Sr3Li2AuSn3 (R32)

This crystal was built from SrAgSn (P-6m2) by replacing Ag by Li, then replacing 33.3% of the Li by Au in an ordered pattern.

Method
r2SCAN: meta-GGA DFT (our DFT code), gave the structure
HSE06: hybrid DFT (our DFT code), relaxed for itself
PBEsol: plane-wave DFT (our DFT code), relaxed for itself
HSEsol+SOC: hybrid DFT (our DFT code), at the r2SCAN geometry

Computing times, on virtual CPUs of a shared Intel Xeon server
Method | k-points | One run
r2SCAN (our DFT code) | 5×5×5 | 2 min on 1 CPU
r2SCAN (VASP) | 5×5×5 | not given
PBEsol (our DFT code) | 5×5×5 | 79 s on 1 CPU
r2SCAN+SOC (our DFT code) | 5×5×5 | 3.2 min on 2 CPUs
HSEsol+SOC (our DFT code) | 5×5×5 | 14 min on 16 CPUs
HSE06 (our DFT code) | 5×5×5 | 5.7 min on 4 CPUs
One run is the wall time to compute the 9-atom cell from scratch, at fixed geometry with those k-points, plus any analysis of its bands, orbitals and charges, which differs between methods.

A machine-learned potential finds that this structure, once disturbed, distorts and gains at least 29 meV per atom. HSE06 tends to make a metal's bands too wide and its moments too large, so a GGA is often nearer to measurement. HSEsol+SOC tends to make a metal's bands too wide and its moments too large, so a GGA is often nearer to measurement. HSEsol is HSE06's screened hybrid on PBEsol in place of PBE. The density of states is a broadened average over interpolated bands, and can be 20% or more from the value at the Fermi level itself.

Structure
{"space_group": "R32 (No. 155, hexagonal axes)", "abc_angstrom": [8.618, 8.618, 11.649], "angles": [90, 90, 120], "sites": [["Sr", "9e", 0, 0.6612, 0.5], ["Au", "3a", 0, 0, 0], ["Li", "6c", 0, 0, 0.3313], ["Sn", "9d", 0, 0.3321, 0]]}

Properties
Method | Formation energy (eV/atom) | Volume per atom (Å³) | Density of states within 0.4 eV of E_F (states/eV per atom)
r2SCAN | −0.662 | 27.75 | 0.29
HSE06 | −0.615 | 27.68 | 0.22
PBEsol | −0.618 | 26.62 | 0.31
HSEsol+SOC | n/a | n/a | 0.24

It has no band gap in r2SCAN, and the states at the Fermi level are mainly Sn p. It has none in HSEsol+SOC or HSE06 either.

Stability
At 0 K, PBEsol finds no imaginary vibration at the zone centre, though the machine-learned potential PET-OMAD-S finds a vibration that is very soft or unstable.